Relaxed structures: GeSi2N4

In GeSi2N4, one Ge atom in 4 was replaced by V, Ga or In. All runs used one cell of 28 atoms, in which the atoms and the lattice relaxed.

V substituting for Ge in GeSi2N4 (P21/m), 1 in 4, spin-polarized, relaxed in PBEsol (VASP):
28
Lattice="0 -5.9399 0 7.7763 0 -0.0067 -3.8942 2.9699 6.7626" pbc="T T T"
N 5.32 -5.197 0.117
N 5.348 -2.227 0.117
Ge 5.295 -3.712 1.167
Ge 5.295 -0.743 1.167
Si 2.239 -3.713 1.608
Si 2.239 -0.742 1.608
N 1.404 -2.227 2.043
N 1.401 0.742 2.028
N -0.993 -3.714 2.278
N 3.835 -3.707 2.285
N -0.993 -0.741 2.278
N 3.835 -0.748 2.285
Si -0.193 -2.227 2.748
Si -0.189 0.742 2.749
Si 4.067 -3.708 4.006
Si 4.067 -0.747 4.006
N 0.048 -2.227 4.465
N 4.873 -2.227 4.478
N 0.08 0.742 4.462
N 4.838 0.742 4.486
N 2.477 -3.704 4.723
N 2.477 -0.751 4.723
Si 1.636 -2.227 5.155
Si 1.663 0.742 5.157
Ge -1.412 -2.227 5.584
V -1.406 0.742 5.573
N -1.449 -0.74 6.643
N -1.449 2.225 6.643

Ga substituting for Ge in GeSi2N4 (P21/m), 1 in 4, spin-polarized, relaxed in PBEsol (VASP):
28
Lattice="0 -5.9319 0 7.7507 0 0.0057 -3.8705 2.9659 6.799" pbc="T T T"
N 5.347 -5.19 0.128
N 5.365 -2.224 0.119
Ge 5.286 -3.704 1.176
Ge 5.286 -0.745 1.176
Si 2.226 -3.711 1.598
Si 2.226 -0.738 1.598
N 1.403 -2.224 2.071
N 1.412 0.741 2.074
N -0.989 -3.709 2.303
N 3.824 -3.686 2.295
N 3.824 -0.763 2.295
N -0.989 -0.74 2.303
Si -0.189 -2.224 2.781
Si -0.177 0.741 2.783
Si 4.068 -3.711 4.022
Si 4.068 -0.737 4.022
N 0.04 -2.224 4.515
N 4.871 -2.224 4.491
N 0.088 0.741 4.483
N 4.83 0.741 4.456
N 2.476 -3.698 4.747
N 2.476 -0.751 4.747
Si 1.647 -2.224 5.196
Si 1.66 0.741 5.185
Ga -1.424 0.741 5.627
Ge -1.437 -2.224 5.663
N -1.448 -0.766 6.705
N -1.448 2.249 6.705

In substituting for Ge in GeSi2N4 (P21/m), 1 in 4, spin-polarized, relaxed in PBEsol (VASP):
28
Lattice="0 -5.9849 0 7.7979 0 -0.0085 -3.9066 2.9924 6.8868" pbc="T T T"
N 5.379 -5.237 0.137
N 5.392 -2.244 0.101
Ge 5.317 -3.732 1.183
Ge 5.317 -0.756 1.183
Si 2.236 -3.75 1.641
Si 2.236 -0.739 1.641
N 1.406 -2.244 2.112
N 1.442 0.748 2.113
N -0.988 -3.742 2.328
N 3.844 -3.679 2.305
N 3.844 -0.81 2.305
N -0.988 -0.747 2.328
Si -0.194 -2.244 2.833
Si -0.155 0.748 2.777
Si 4.053 -3.719 4.034
Si 4.053 -0.769 4.034
N 0.198 0.748 4.447
N 4.742 0.748 4.398
N 4.891 -2.244 4.521
N 0.014 -2.244 4.588
N 2.489 -3.708 4.822
N 2.489 -0.781 4.822
Si 1.713 0.748 5.243
Si 1.631 -2.244 5.281
Ge -1.48 -2.244 5.746
In -1.429 0.748 5.664
N -1.487 -0.855 6.855
N -1.487 2.352 6.855
